Relaxed structures: CaTi2O4

The amount of Ba in CaTi2O4 was varied, by putting it in place of one Ca atom in cells of 42 and 28 atoms. In each cell the atoms and the lattice relaxed.

CaTi2O4 (Cmcm), relaxed in r2SCAN+D3(BJ):
{"group": "Cmcm", "cell": {"a": 3.059, "b": 9.669, "c": 9.996}, "sites": [["Ca", "4c", 0, 0.1208, 0.75], ["O", "4a", 0, 0, 0], ["O", "4c", 0, 0.4391, 0.75], ["O", "8f", 0, 0.2671, 0.107], ["Ti", "8f", 0, 0.3763, 0.564]]}

Ba substituting for Ca in CaTi2O4 (Cmcm), 16.7% Ba, relaxed in r2SCAN:
{"group": "Amm2", "cell": {"a": 10.106, "b": 9.346, "c": 9.737}, "sites": [["Ba", "2a", 0, 0, 0.4556], ["Ca", "2b", 0.5, 0, 0.2126], ["Ca", "4d", 0, 0.1645, 0.9553], ["Ca", "4e", 0.5, 0.1674, 0.7135], ["O", "2a", 0, 0, 0.7735], ["O", "2b", 0.5, 0, 0.8922], ["O", "4c", 0.1452, 0, 0.0653], ["O", "4c", 0.257, 0, 0.3325], ["O", "4c", 0.3568, 0, 0.6019], ["O", "4d", 0, 0.1764, 0.2569], ["O", "4e", 0.5, 0.1667, 0.3947], ["O", "8f", 0.1535, 0.1758, 0.5716], ["O", "8f", 0.2551, 0.1692, 0.8327], ["O", "8f", 0.3589, 0.1646, 0.0997], ["Ti", "4c", 0.1911, 0, 0.7165], ["Ti", "4c", 0.3153, 0, 0.9557], ["Ti", "8f", 0.189, 0.1653, 0.208], ["Ti", "8f", 0.3162, 0.1663, 0.4584]]}

Ba substituting for Ca in CaTi2O4 (Cmcm), 16.7% Ba, relaxed in PBEsol:
{"group": "Amm2", "cell": {"a": 10.088, "b": 9.184, "c": 9.745}, "sites": [["Ba", "2a", 0, 0, 0.4519], ["Ca", "2b", 0.5, 0, 0.2143], ["Ca", "4d", 0, 0.1646, 0.9546], ["Ca", "4e", 0.5, 0.167, 0.7141], ["O", "2a", 0, 0, 0.7719], ["O", "2b", 0.5, 0, 0.8942], ["O", "4c", 0.1446, 0, 0.0655], ["O", "4c", 0.2556, 0, 0.3329], ["O", "4c", 0.3579, 0, 0.6016], ["O", "4d", 0, 0.1773, 0.2555], ["O", "4e", 0.5, 0.1672, 0.3955], ["O", "8f", 0.1527, 0.1744, 0.5712], ["O", "8f", 0.2532, 0.168, 0.8337], ["O", "8f", 0.3597, 0.1649, 0.1001], ["Ti", "4c", 0.1893, 0, 0.7139], ["Ti", "4c", 0.3162, 0, 0.9577], ["Ti", "8f", 0.1881, 0.1661, 0.208], ["Ti", "8f", 0.317, 0.1667, 0.4583]]}

Ba substituting for Ca in CaTi2O4 (Cmcm), 16.7% Ba, relaxed in r2SCAN+D3(BJ):
{"group": "Amm2", "cell": {"a": 10.071, "b": 9.306, "c": 9.703}, "sites": [["Ba", "2a", 0, 0, 0.455], ["Ca", "2b", 0.5, 0, 0.2128], ["Ca", "4d", 0, 0.1647, 0.9554], ["Ca", "4e", 0.5, 0.1674, 0.7136], ["O", "2a", 0, 0, 0.7734], ["O", "2b", 0.5, 0, 0.8922], ["O", "4c", 0.1448, 0, 0.0655], ["O", "4c", 0.2576, 0, 0.3322], ["O", "4c", 0.3573, 0, 0.6018], ["O", "4d", 0, 0.1769, 0.2569], ["O", "4e", 0.5, 0.1668, 0.3945], ["O", "8f", 0.1531, 0.1756, 0.5717], ["O", "8f", 0.2554, 0.1691, 0.8326], ["O", "8f", 0.3593, 0.1646, 0.0997], ["Ti", "4c", 0.1908, 0, 0.7162], ["Ti", "4c", 0.3153, 0, 0.956], ["Ti", "8f", 0.1891, 0.1653, 0.2082], ["Ti", "8f", 0.3163, 0.1664, 0.4585]]}

Ba substituting for Ca in CaTi2O4 (Cmcm), 16.7% Ba, relaxed in HSE06:
{"group": "Amm2", "cell": {"a": 10.023, "b": 9.607, "c": 9.544}, "sites": [["Ba", "2a", 0, 0, 0.457], ["Ca", "2b", 0.5, 0, 0.2161], ["Ca", "4d", 0, 0.1639, 0.9603], ["Ca", "4e", 0.5, 0.1671, 0.712], ["O", "2a", 0, 0, 0.7735], ["O", "2b", 0.5, 0, 0.891], ["O", "4c", 0.1467, 0, 0.0657], ["O", "4c", 0.2658, 0, 0.3291], ["O", "4c", 0.3528, 0, 0.6007], ["O", "4d", 0, 0.1772, 0.2587], ["O", "4e", 0.5, 0.1684, 0.3937], ["O", "8f", 0.1533, 0.1763, 0.5706], ["O", "8f", 0.2653, 0.1662, 0.8275], ["O", "8f", 0.3563, 0.163, 0.1007], ["Ti", "4c", 0.1933, 0, 0.718], ["Ti", "4c", 0.314, 0, 0.9568], ["Ti", "8f", 0.1927, 0.167, 0.2125], ["Ti", "8f", 0.3128, 0.1678, 0.4568]]}

Ba substituting for Ca in CaTi2O4 (Cmcm), 25% Ba, relaxed in r2SCAN:
28
Lattice="-1.5676 4.8806 0 6.2754 0.0016 0 -3.1377 -0.0008 -10.128" pbc="T T T"
Ti -3.12 3.706 -9.542
Ti -0.013 3.67 -9.524
O -1.468 2.306 -9.166
O 1.468 2.34 -9.139
Ca -0.003 1.194 -7.596
Ba 3.141 1.183 -7.596
O -3.026 4.137 -7.596
O -0.113 4.154 -7.596
O 1.468 2.34 -6.053
O -1.468 2.306 -6.026
Ti -0.013 3.67 -5.668
Ti 3.155 3.708 -5.65
O -1.554 4.862 -4.969
O 1.558 4.879 -4.989
Ti -1.558 1.192 -4.395
Ti 1.557 1.237 -4.383
O 3.13 2.603 -3.99
O 0.009 2.613 -3.932
O 1.57 0.592 -2.536
O 4.707 0.593 -2.528
Ca -1.567 3.714 -2.536
Ca 1.571 3.715 -2.528
O -0.008 2.602 -1.074
O 3.146 2.613 -1.132
Ti 1.58 1.192 -0.669
Ti 4.695 1.238 -0.681
O -1.579 4.878 -0.075
O 1.584 4.863 -0.095

Ba substituting for Ca in CaTi2O4 (Cmcm), 25% Ba, relaxed in PBEsol:
28
Lattice="-1.5371 4.8851 0 6.1557 0.0023 0 -3.0779 -0.0011 -10.11" pbc="T T T"
Ti -3.056 3.689 -9.507
Ti -0.017 3.672 -9.494
O -1.45 2.306 -9.141
O 1.451 2.344 -9.115
Ca -0.002 1.186 -7.583
Ba 3.082 1.157 -7.583
O -2.969 4.119 -7.583
O -0.111 4.144 -7.583
O 1.451 2.344 -6.05
O -1.45 2.306 -6.024
Ti -0.017 3.672 -5.671
Ti 3.1 3.691 -5.658
O 3.071 0.004 -4.996
O -1.529 4.884 -4.994
Ti -1.528 1.204 -4.373
Ti 1.526 1.241 -4.373
O 3.075 2.605 -3.969
O 0.004 2.617 -3.919
O 1.539 0.604 -2.533
O 4.617 0.605 -2.522
Ca -1.536 3.727 -2.523
Ca 1.541 3.728 -2.532
O -0.003 2.604 -1.086
O 3.081 2.618 -1.136
Ti 1.55 1.205 -0.683
Ti 4.604 1.242 -0.682
O -0.007 0.003 -0.059
O 1.549 4.885 -0.061

Ba substituting for Ca in CaTi2O4 (Cmcm), 25% Ba, relaxed in r2SCAN+D3(BJ):
28
Lattice="-1.5608 4.8625 0 6.248 0.0015 0 -3.124 -0.0007 -10.0896" pbc="T T T"
Ti -3.106 3.69 -9.504
Ti -0.014 3.66 -9.488
O -1.464 2.298 -9.127
O 1.464 2.335 -9.1
Ca -0.003 1.194 -7.567
Ba 3.127 1.173 -7.567
O -3.009 4.119 -7.567
O -0.117 4.138 -7.567
O -1.464 2.298 -6.008
O 1.464 2.335 -6.034
Ti -0.014 3.66 -5.646
Ti 3.142 3.691 -5.631
O 1.553 4.857 -4.963
O -1.549 4.843 -4.945
Ti -1.551 1.19 -4.377
Ti 1.55 1.233 -4.368
O 3.118 2.592 -3.97
O 0.007 2.603 -3.914
O 1.563 0.588 -2.527
O 4.687 0.589 -2.518
Ca -1.56 3.702 -2.524
Ca 1.564 3.702 -2.52
O -0.006 2.591 -1.075
O 3.131 2.603 -1.131
Ti 1.573 1.191 -0.668
Ti 4.674 1.234 -0.677
O 1.575 4.844 -0.099
O -1.571 4.857 -0.081
